Relaxed structures: CoNi2WO6

Hydrostatic pressure was applied to CoNi2WO6. The atoms and the lattice relaxed at each pressure.

CoNi2WO6 (R3), at 2 GPa, spin-polarized, relaxed in PBE (GPAW):
{"group": "R3", "cell": {"a": 5.036, "c": 14.106}, "sites": [["Co", "3a", 0, 0, 0.4887], ["Ni", "3a", 0, 0, 0.7846], ["Ni", "3a", 0, 0, 0.9856], ["O", "9b", 0.0058, 0.3049, 0.3842], ["O", "9b", 0.0192, 0.6853, 0.8888], ["W", "3a", 0, 0, 0.2906]]}

CoNi2WO6 (R3), at 4 GPa, spin-polarized, relaxed in PBE (GPAW):
{"group": "R3", "cell": {"a": 5.017, "c": 14.049}, "sites": [["Co", "3a", 0, 0, 0.5113], ["Ni", "3a", 0, 0, 0.0145], ["Ni", "3a", 0, 0, 0.2147], ["O", "9b", 0.0189, 0.6852, 0.7782], ["O", "9b", 0.0334, 0.3609, 0.2824], ["W", "3a", 0, 0, 0.7092]]}

CoNi2WO6 (R3), at 6 GPa, spin-polarized, relaxed in PBE (GPAW):
{"group": "R3", "cell": {"a": 4.999, "c": 13.997}, "sites": [["Co", "3a", 0, 0, 0.5115], ["Ni", "3a", 0, 0, 0.0146], ["Ni", "3a", 0, 0, 0.2142], ["O", "9b", 0.0188, 0.6843, 0.7785], ["O", "9b", 0.0324, 0.3601, 0.2823], ["W", "3a", 0, 0, 0.7092]]}

CoNi2WO6 (R3), at 8 GPa, spin-polarized, relaxed in PBE (GPAW):
{"group": "R3", "cell": {"a": 4.981, "c": 13.951}, "sites": [["Co", "3a", 0, 0, 0.5117], ["Ni", "3a", 0, 0, 0.0147], ["Ni", "3a", 0, 0, 0.2137], ["O", "9b", 0.0188, 0.6834, 0.7787], ["O", "9b", 0.0315, 0.3593, 0.2821], ["W", "3a", 0, 0, 0.7091]]}
